Relaxed structures: Cu3Al

Films of Cu3Al were cut with (0001) or (10-10) faces. Each has the bulk's composition, and bare surfaces. The in-plane lattice was held at the bulk's, and all atoms relaxed.

Cu3Al (P63/mmc), relaxed in r2SCAN+D3(BJ)-ATM (our DFT code):
{"group": "P6_3/mmc", "cell": {"a": 5.135, "c": 4.174}, "sites": [["Al", "2c", "1/3", "2/3", 0.25], ["Cu", "6h", 0.1655, 0.331, 0.75]]}

Cu3Al (P63/mmc), relaxed in vdW-DF-C09 (SIESTA):
{"group": "P6_3/mmc", "cell": {"a": 5.163, "c": 4.195}, "sites": [["Al", "2c", "1/3", "2/3", 0.25], ["Cu", "6h", 0.1644, 0.3288, 0.75]]}

The (0001) surface of Cu3Al (P63/mmc), 8.4 Å film, relaxed in r2SCAN (our DFT code):
16
Lattice="5.1554 0 0 -2.5777 4.4647 0 0 0 19.2686" pbc="T T F"
Al 2.578 1.488 6.404
Cu 0 1.491 6.509
Cu -1.286 3.719 6.509
Cu 1.286 3.719 6.509
Cu 1.284 0.741 8.585
Cu 3.871 0.741 8.585
Al 0 2.976 8.6
Cu 2.578 2.982 8.585
Cu 0 1.483 10.684
Al 2.578 1.488 10.668
Cu -1.293 3.723 10.684
Cu 1.293 3.723 10.684
Cu 1.292 0.746 12.76
Cu 3.864 0.746 12.76
Cu 2.578 2.973 12.76
Al 0 2.976 12.865

The (0001) surface of Cu3Al (P63/mmc), 8.4 Å film, relaxed in PBEsol (our DFT code):
16
Lattice="5.1416 0 0 -2.5708 4.4527 0 0 0 19.2686" pbc="T T F"
Al 2.571 1.484 6.41
Cu 0 1.487 6.513
Cu -1.283 3.709 6.513
Cu 1.283 3.709 6.513
Cu 1.28 0.739 8.587
Cu 3.862 0.739 8.587
Al 0 2.968 8.601
Cu 2.571 2.975 8.587
Cu 0 1.478 10.681
Al 2.571 1.484 10.668
Cu -1.291 3.714 10.681
Cu 1.291 3.714 10.681
Cu 1.288 0.744 12.755
Cu 3.854 0.744 12.755
Cu 2.571 2.966 12.755
Al 0 2.968 12.858

The (0001) surface of Cu3Al (P63/mmc), 8.4 Å film, relaxed in r2SCAN+D3(BJ)-ATM (our DFT code):
16
Lattice="5.1348 0 0 -2.5674 4.4468 0 0 0 19.2686" pbc="T T F"
Al 2.567 1.482 6.411
Cu 0 1.485 6.517
Cu -1.281 3.704 6.517
Cu 1.281 3.704 6.517
Cu 1.279 0.739 8.59
Cu 3.855 0.739 8.59
Al 0 2.965 8.603
Cu 2.567 2.969 8.59
Cu 0 1.477 10.679
Al 2.567 1.482 10.666
Cu -1.288 3.708 10.679
Cu 1.288 3.708 10.679
Cu 1.286 0.743 12.752
Cu 3.849 0.743 12.752
Cu 2.567 2.962 12.752
Al 0 2.965 12.857

The (0001) surface of Cu3Al (P63/mmc), 8.4 Å film, relaxed in vdW-DF-C09 (SIESTA):
16
Lattice="5.1629 0 0 -2.5815 4.4712 0 0 0 19.2686" pbc="T T F"
Al 2.581 1.49 6.35
Cu 0 1.493 6.494
Cu -1.288 3.725 6.494
Cu 1.288 3.725 6.494
Cu 1.278 0.738 8.572
Cu 3.885 0.738 8.572
Al 0 2.981 8.613
Cu 2.581 2.996 8.572
Cu 0 1.476 10.697
Al 2.581 1.49 10.656
Cu -1.303 3.733 10.697
Cu 1.303 3.733 10.697
Cu 1.293 0.747 12.774
Cu 3.87 0.747 12.774
Cu 2.581 2.978 12.774
Al 0 2.981 12.919

The (10-10) surface of Cu3Al (P63/mmc), 8.9 Å film, relaxed in r2SCAN (our DFT code):
16
Lattice="5.1554 0 0 0 4.1899 0 0 0 20.4211" pbc="T T F"
Al 0 1.047 6.584
Cu 2.578 1.047 6.637
Cu 1.302 3.142 7.186
Cu 3.853 3.142 7.186
Cu 1.303 1.047 8.769
Cu 3.852 1.047 8.769
Al 0 3.142 9.421
Cu 2.578 3.142 9.437
Cu 0 1.047 10.984
Al 2.578 1.047 11
Cu 1.275 3.142 11.652
Cu 3.881 3.142 11.652
Cu 1.276 1.047 13.235
Cu 3.88 1.047 13.235
Cu 0 3.142 13.784
Al 2.578 3.142 13.837

The (10-10) surface of Cu3Al (P63/mmc), 8.9 Å film, relaxed in PBEsol (our DFT code):
16
Lattice="5.1416 0 0 0 4.1788 0 0 0 20.4211" pbc="T T F"
Al 0 1.045 6.584
Cu 2.571 1.045 6.646
Cu 1.303 3.134 7.193
Cu 3.839 3.134 7.193
Cu 1.299 1.045 8.771
Cu 3.842 1.045 8.771
Al 0 3.134 9.423
Cu 2.571 3.134 9.438
Cu 0 1.045 10.983
Al 2.571 1.045 10.998
Cu 1.271 3.134 11.65
Cu 3.87 3.134 11.65
Cu 1.268 1.045 13.228
Cu 3.873 1.045 13.228
Cu 0 3.134 13.775
Al 2.571 3.134 13.837

The (10-10) surface of Cu3Al (P63/mmc), 8.9 Å film, relaxed in r2SCAN+D3(BJ)-ATM (our DFT code):
16
Lattice="5.1348 0 0 0 4.175 0 0 0 20.4211" pbc="T T F"
Al 0 1.044 6.587
Cu 2.567 1.044 6.643
Cu 1.297 3.131 7.196
Cu 3.838 3.131 7.196
Cu 1.297 1.044 8.773
Cu 3.837 1.044 8.773
Al 0 3.131 9.426
Cu 2.567 3.131 9.441
Cu 0 1.044 10.98
Al 2.567 1.044 10.995
Cu 1.27 3.131 11.648
Cu 3.865 3.131 11.648
Cu 1.271 1.044 13.225
Cu 3.864 1.044 13.225
Cu 0 3.131 13.778
Al 2.567 3.131 13.834

The (10-10) surface of Cu3Al (P63/mmc), 8.9 Å film, relaxed in vdW-DF-C09 (SIESTA):
16
Lattice="5.1629 0 0 0 4.1954 0 0 0 20.4211" pbc="T T F"
Al 0 1.049 6.515
Cu 2.581 1.049 6.631
Cu 1.312 3.147 7.2
Cu 3.851 3.147 7.2
Cu 1.305 1.049 8.756
Cu 3.858 1.049 8.756
Al 0 3.147 9.434
Cu 2.581 3.147 9.425
Cu 0 1.049 10.996
Al 2.581 1.049 10.987
Cu 1.276 3.147 11.665
Cu 3.887 3.147 11.665
Cu 1.269 1.049 13.221
Cu 3.894 1.049 13.221
Cu 0 3.147 13.79
Al 2.581 3.147 13.906
